Relaxed structures: AlN

In AlN, a fraction x of the Al atoms was replaced by B. Every composition used one cell of 16 atoms with 8 of these sites, and the atoms and the lattice relaxed.

Al3BN4 (P63mc), relaxed in PBEsol (Quantum ESPRESSO):
{"group": "P6_3mc", "cell": {"a": 5.969, "c": 4.789}, "sites": [["Al", "6c", 0.1718, 0.3437, 0.0023], ["B", "2b", "1/3", "2/3", 0.4917], ["N", "2b", "1/3", "2/3", 0.1648], ["N", "6c", 0.183, 0.366, 0.6056]]}

AlB3N4 (P63mc), relaxed in PBEsol (Quantum ESPRESSO):
{"group": "P6_3mc", "cell": {"a": 5.427, "c": 4.373}, "sites": [["Al", "2b", "1/3", "2/3", 0.5055], ["B", "6c", 0.1576, 0.3151, 0.9956], ["N", "2b", "1/3", "2/3", 0.0828], ["N", "6c", 0.1505, 0.3009, 0.635]]}
